Relaxed structures: Ga6P5As

In Ga6P5As, every Ga atom was replaced by Al or In. Each began in the structure of Ga6P5As, and the atoms and the lattice relaxed within its symmetry.

Al6P5As (P-4m2), held on the lattice of Ga6P5As, relaxed in PBEsol (Quantum ESPRESSO):
{"group": "P-4m2", "cell": {"a": 3.87, "c": 16.406}, "sites": [["Al", "2g", 0, 0.5, 0.2532], ["Al", "2g", 0, 0.5, 0.5823], ["Al", "2g", 0, 0.5, 0.9115], ["As", "1b", 0.5, 0.5, 0], ["P", "1d", 0, 0, 0.5], ["P", "2e", 0, 0, 0.1708], ["P", "2f", 0.5, 0.5, 0.3355]]}
